Relaxed structures: HfO2

In HfO2, a fraction x of the Hf atoms was replaced by Ti. Every composition used one cell of 9 atoms with 3 of these sites, and the atoms and the lattice relaxed.

HfO2 (C2/m), relaxed in r2SCAN (our DFT code):
{"group": "C2/m", "cell": {"a": 6.068, "b": 8.866, "c": 5.678, "beta": 121.26}, "sites": [["Hf", "2a", 0, 0, 0], ["Hf", "4h", 0, 0.1821, 0.5], ["O", "4i", 0.1762, 0, 0.7697], ["O", "8j", 0.2047, 0.1701, 0.2862]]}

HfO2 (C2/m), relaxed in MS0 (VASP):
{"group": "C2/m", "cell": {"a": 6.055, "b": 8.81, "c": 5.655, "beta": 121.47}, "sites": [["Hf", "2a", 0, 0, 0], ["Hf", "4h", 0, 0.1824, 0.5], ["O", "4i", 0.1748, 0, 0.7701], ["O", "8j", 0.2045, 0.1703, 0.2866]]}

HfO2 (C2/m), relaxed in LDA+U (SIESTA):
{"group": "C2/m", "cell": {"a": 5.968, "b": 8.767, "c": 5.591, "beta": 121.21}, "sites": [["Hf", "2a", 0, 0, 0], ["Hf", "4h", 0, 0.1813, 0.5], ["O", "4i", 0.1793, 0, 0.7708], ["O", "8j", 0.2043, 0.1701, 0.2854]]}

Hf2TiO6 (C2/m), relaxed in PBEsol (our DFT code):
{"group": "C2/m", "cell": {"a": 6.127, "b": 8.627, "c": 5.37, "beta": 121.49}, "sites": [["Hf", "4h", 0, 0.1864, 0.5], ["O", "4i", 0.1745, 0, 0.786], ["O", "8j", 0.2035, 0.1643, 0.2791], ["Ti", "2a", 0, 0, 0]]}

Hf2TiO6 (C2/m), relaxed in MS0 (VASP):
{"group": "C2/m", "cell": {"a": 6.124, "b": 8.63, "c": 5.408, "beta": 121.89}, "sites": [["Hf", "4h", 0, 0.1863, 0.5], ["O", "4i", 0.1733, 0, 0.7845], ["O", "8j", 0.2035, 0.1652, 0.2814], ["Ti", "2a", 0, 0, 0]]}

Hf2TiO6 (C2/m), relaxed in LDA+U (SIESTA):
{"group": "C2/m", "cell": {"a": 6.047, "b": 8.591, "c": 5.37, "beta": 121.72}, "sites": [["Hf", "4h", 0, 0.1852, 0.5], ["O", "4i", 0.1769, 0, 0.7846], ["O", "8j", 0.203, 0.1654, 0.2809], ["Ti", "2a", 0, 0, 0]]}

HfTi2O6 (C2), relaxed in r2SCAN (our DFT code):
{"group": "C2", "cell": {"a": 5.867, "b": 8.486, "c": 5.306, "beta": 120.63}, "sites": [["Hf", "2b", 0, 0.8159, 0.5], ["O", "4c", 0.18, 0.0046, 0.7796], ["O", "4c", 0.1975, 0.164, 0.2832], ["O", "4c", 0.2185, 0.8297, 0.2793], ["Ti", "2a", 0, 0.0027, 0], ["Ti", "2b", 0, 0.1847, 0.5]]}

HfTi2O6 (C2), relaxed in PBEsol (our DFT code):
{"group": "C2", "cell": {"a": 5.852, "b": 8.459, "c": 5.284, "beta": 120.44}, "sites": [["Hf", "2b", 0, 0.8161, 0.5], ["O", "4c", 0.1807, 0.0047, 0.7795], ["O", "4c", 0.1974, 0.1641, 0.2827], ["O", "4c", 0.2188, 0.8298, 0.2785], ["Ti", "2a", 0, 0.0023, 0], ["Ti", "2b", 0, 0.1844, 0.5]]}

HfTi2O6 (C2), relaxed in LDA+U (SIESTA):
{"group": "C2", "cell": {"a": 5.794, "b": 8.48, "c": 5.294, "beta": 120.62}, "sites": [["Hf", "2b", 0, 0.8169, 0.5], ["O", "4c", 0.1844, 0.004, 0.7787], ["O", "4c", 0.198, 0.1654, 0.2839], ["O", "4c", 0.2151, 0.8313, 0.2788], ["Ti", "2a", 0, 0.9998, 0], ["Ti", "2b", 0, 0.1819, 0.5]]}

TiO2 (C2/m), relaxed in MS0 (VASP):
{"group": "C2/m", "cell": {"a": 5.58, "b": 8.347, "c": 5.246, "beta": 119.31}, "sites": [["O", "4i", 0.1873, 0, 0.77], ["O", "8j", 0.2109, 0.1694, 0.2819], ["Ti", "2a", 0, 0, 0], ["Ti", "4h", 0, 0.1807, 0.5]]}

TiO2 (C2/m), relaxed in LDA+U (SIESTA):
{"group": "C2/m", "cell": {"a": 5.512, "b": 8.352, "c": 5.222, "beta": 119.22}, "sites": [["O", "4i", 0.1924, 0, 0.7707], ["O", "8j", 0.2107, 0.1688, 0.2812], ["Ti", "2a", 0, 0, 0], ["Ti", "4h", 0, 0.1793, 0.5]]}
